In3GaAl2As2P4 (Cm)

This crystal was built from In3GaAl2As6 (Cm; itself made from InAs by substitution) by replacing 66.7% of the As by P in an ordered pattern.

Method
We optimised the atoms and lattice with plane-wave HSE06 in VASP, keeping the symmetry. For comparison we relaxed it with r2SCAN (VASP).

Computing times, on virtual CPUs of a shared Intel Xeon server
Method | k-points | One run
HSE06 (VASP) | 3×3×1 | not given
r2SCAN (VASP) | 6×6×2 | not given
r2SCAN+D3(BJ) (GPAW) | 6×6×2 | 12 min on 2 CPUs
SCAN+rVV10 (VASP) | 6×6×2 | not given
HSE12s (VASP) | 4×4×1 | not given
G0W0@r2SCAN (VASP) | 4×4×2 | not given
evGW0@r2SCAN (VASP) | 3×3×1 | not given
One run is the wall time to compute the 12-atom cell from scratch, at fixed geometry with those k-points, plus any analysis of its bands, orbitals and charges, which differs between methods. Semilocal runs correct the energies, forces and stresses of HSE06 (VASP) for a coarse k-mesh, and a single run's time leaves them out.

The formation energy's elemental references include orthorhombic P. The HSE06 k-mesh is coarse, which can put its gap about 0.1 eV off.

Structure
The crystal is monoclinic (Cm). Its primitive cell in POSCAR format:
In3GaAl2As2P4
1.0
-5.8589 -3.8896 0.0116
-7.0325 0.001 0.0116
4.7055 1.4194 -10.4054
Al Ga P As In
2 1 4 2 3
Direct
0.4978 0.4978 0.3773
0.1659 0.1659 0.2081
0.1656 0.1656 0.6968
0.0083 0.0083 0.0113
0.3281 0.3281 0.6664
0.0062 0.0062 0.4951
0.3322 0.3322 0.1834
0.6562 0.6562 0.323
0.6685 0.6685 0.8209
0.4992 0.4992 0.8767
0.8352 0.8352 0.5395
0.8366 0.8366 0.0513

Stability
At 0 K, the machine-learned potential PET-OMAD-S finds no imaginary vibration in a supercell of 48 atoms.

Properties
Property | Method and value
Band gap (eV) | HSE06 gives 1.96, r2SCAN gives 1.55
Formation energy (eV/atom) | HSE06 gives −0.472, r2SCAN gives −0.493
Volume per atom (Å³) | HSE06 gives 23.70, r2SCAN gives 23.73

In HSE06 the gap is direct; the valence edge is mainly P p and As p. The self-consistent evGW0@r2SCAN in the program VASP gives a band gap of 2.10 eV. LDA in the program GPAW disagrees on the band gap, giving 0.90 eV. The machine-learned potential PET-OMAD-S disagrees on the formation energy, giving −0.325 eV/atom. The tight-binding model GFN1-xTB has no result, as it failed a test of convergence.